Relaxed structures: Na3SbSe4

In Na3SbSe4, every Sb atom was replaced by P, Nb or Ta. Each began in the structure of Na3SbSe4, and the atoms and the lattice relaxed within its symmetry.

Na3PSe4 (I-43m), relaxed in PBE:
{"group": "I-43m", "cell": {"a": 7.385}, "sites": [["Na", "6b", 0, 0, 0.5], ["P", "2a", 0, 0, 0], ["Se", "8c", 0.1755, 0.1755, 0.8245]]}

Na3TaSe4 (I-43m), relaxed in PBE:
{"group": "I-43m", "cell": {"a": 7.527}, "sites": [["Na", "6b", 0, 0, 0.5], ["Se", "8c", 0.186, 0.186, 0.814], ["Ta", "2a", 0, 0, 0]]}

Na3PSe4 (I-43m), held on the lattice of Na3SbSe4, relaxed in PBE:
{"group": "I-43m", "cell": {"a": 7.567}, "sites": [["Na", "6b", 0, 0, 0.5], ["P", "2a", 0, 0, 0], ["Se", "8c", 0.1716, 0.1716, 0.8284]]}
